YScAl2O6 (P-3m1)

This crystal was built from YLuAl2O6 (P-3m1; itself made from LuAlO3 by substitution) by replacing Lu by Sc.

The geometry is from PBE (VASP, 520 eV cutoff) under symmetry constraints. Values from the machine-learned potential SevenNet-0+D3(BJ) follow a separate relaxation.

Computing times, on virtual CPUs of a shared server
Method | k-points | One run
PBE (VASP) | 8×8×2 | 84 s on 1 CPU
revTPSS (VASP) | 8×8×2 | 4.7 min on 1 CPU
SevenNet-0+D3(BJ) | n/a | under 1 s on 1 CPU
One run is the wall time to compute the 10-atom cell from scratch, at fixed geometry with those k-points, plus any analysis of its bands, orbitals and charges, which differs between methods.

A machine-learned potential finds that this structure, once disturbed, distorts and gains at least 10 meV per atom.

data_YScAl2O6
_symmetry_space_group_name_H-M 'P-3m1'
_symmetry_Int_Tables_number 164
_cell_length_a 3.359
_cell_length_b 3.359
_cell_length_c 11.566
_cell_angle_alpha 90
_cell_angle_beta 90
_cell_angle_gamma 120
loop_
_atom_site_label
_atom_site_fract_x
_atom_site_fract_y
_atom_site_fract_z
O1 0.3333 0.6667 0.4035
O2 0.3333 0.6667 0.0836
O3 0 0 0.243
Al1 0.3333 0.6667 0.2431
Y1 0 0 0.5
Sc1 0 0 0

At 0 K, PBE finds no imaginary vibration at the zone centre, though SevenNet-0+D3(BJ) finds it unstable, with imaginary vibration in a supercell of 40 atoms (down to 94i cm⁻¹).

Property | Method and value
Band gap (eV) | PBE gives 3.82
Formation energy (eV/atom) | PBE gives −3.245, SevenNet-0+D3(BJ) gives −3.347
Volume per atom (Å³) | PBE gives 11.30, SevenNet-0+D3(BJ) gives 11.12
Bulk modulus (GPa) | SevenNet-0+D3(BJ) gives 186
Harmonic-mean electron mass (m_e) | PBE gives 0.418
Harmonic-mean hole mass (m_e) | PBE gives 1.20

In PBE the gap is indirect; the valence edge is mainly O p; the conduction edge is mainly O s and Al s.